Trigonal CrZr4NbN6 from first principles

This crystal was derived from CrTi4NbN6 (P-3m1; itself made from TiN by substitution) by replacing Ti by Zr.

GPAW relaxed the cell in PBEsol, with GPAW's PBE PAW data sets, plane waves to 850 eV, Gaussian smearing of 0.1 eV. A copy was also relaxed with the machine-learned potential PET-OMat-S.

Computing times, on virtual CPUs of a shared Intel Xeon server
Method | k-points | One run
PBEsol (GPAW) | 12×12×2 | 5.8 min on 8 CPUs
LAK (VASP) | 12×12×2 | not given
HSEsol (VASP) | 7×7×1 | not given
PET-OMat-S | n/a | under 1 s on 1 CPU
One run is the wall time to compute the 12-atom cell from scratch, at fixed geometry with those k-points, plus any analysis of its bands, orbitals and charges, which differs between methods.

The density of states is a broadened average over interpolated bands, and can be 20% or more from the value at the Fermi level itself. The spins were started parallel, and another order may lie lower.

{"space_group": "P-3m1 (No. 164)", "abc_angstrom": [3.164, 3.164, 15.105], "angles": [90, 90, 120], "sites": [["N", "2d", 0.6667, 0.3333, 0.0821], ["N", "2c", 0, 0, 0.2582], ["N", "2d", 0.3333, 0.6667, 0.4306], ["Zr", "2d", 0.3333, 0.6667, 0.1687], ["Zr", "2d", 0.6667, 0.3333, 0.3461], ["Cr", "1b", 0, 0, 0.5], ["Nb", "1a", 0, 0, 0]]}

Property | Method and value
Formation energy (eV/atom) | PET-OMat-S gives −1.432
Spin moment per atom (μB) | PBEsol gives 0.16
Volume per atom (Å³) | PBEsol gives 10.91, PET-OMat-S gives 11.33
Bulk modulus (GPa) | PET-OMat-S gives 242
Density of states within 0.4 eV of E_F (states/eV per atom) | PBEsol gives 0.34

It has no band gap in PBEsol.

At 0 K, PET-OMat-S finds it unstable, with imaginary vibration in a supercell of 48 atoms (down to 137i cm⁻¹).